Cubic RhCuGa2 from first principles

This crystal was modelled from RhCuAl2 (Fm-3m; itself made from RuRhAl2 by substitution) by replacing Al by Ga.

How was it computed?
We optimised the atoms and lattice with plane-wave r2SCAN in our DFT code, keeping the symmetry. For comparison we relaxed it with PBEsol (our DFT code), the machine-learned potential PET-MAD-S 1.6 and LDA (GPAW).

Computing times, on virtual CPUs of a shared Intel Xeon (Granite Rapids) server
Method | k-points | One run
r2SCAN (our DFT code) | 10×10×10 | 23 s on 1 CPU
r2SCAN (GPAW) | 10×10×10 | not given
PBEsol (our DFT code) | 10×10×10 | 11 s on 1 CPU
LDA (GPAW) | 10×10×10 | not given
r2SCAN+SOC (our DFT code) | 10×10×10 | 2.2 min on 1 CPU
PET-MAD-S 1.6 | n/a | under 1 s on 1 CPU
One run is the wall time to compute the 4-atom cell from scratch, at fixed geometry with those k-points, plus any analysis of its bands, orbitals and charges, which differs between methods.

A machine-learned potential finds that this structure, once disturbed, distorts and gains at least 33 meV per atom. The density of states is a broadened average over interpolated bands, and can be 20% or more from the value at the Fermi level itself. The Fermi velocity is from interpolated bands, which at times puts it 10 to 20% too low.

Where are the atoms?
The crystal is cubic (Fm-3m). Its primitive cell in POSCAR format:
RhCuGa2
1.0
0 2.9957 2.9957
2.9957 0 2.9957
2.9957 2.9957 0
Ga Cu Rh
2 1 1
Direct
0.75 0.75 0.75
0.25 0.25 0.25
0 0 0
0.5 0.5 0.5

What does the calculation predict?
Property | Method and value
Formation energy (eV/atom) | r2SCAN gives −0.325, PBEsol gives −0.331, PET-MAD-S 1.6 gives −0.362, LDA gives −0.336
Volume per atom (Å³) | r2SCAN gives 13.44, PBEsol gives 13.33, PET-MAD-S 1.6 gives 13.34, LDA gives 13.06
Bulk modulus (GPa) | PBEsol gives 164
Density of states at E_F (states/eV per atom) | r2SCAN gives 0.37, PBEsol gives 0.41, LDA gives 0.40
Highest phonon at Γ (cm⁻¹) | PBEsol gives 182, PET-MAD-S 1.6 gives 180
Mean Fermi velocity (10⁵ m/s) | r2SCAN gives 8.6, PBEsol gives 7.9, LDA gives 8.0

It has no band gap in r2SCAN.

What is known of its stability?
At 0 K, PBEsol finds no imaginary vibration at the zone centre, though PET-MAD-S 1.6 finds it unstable against strain.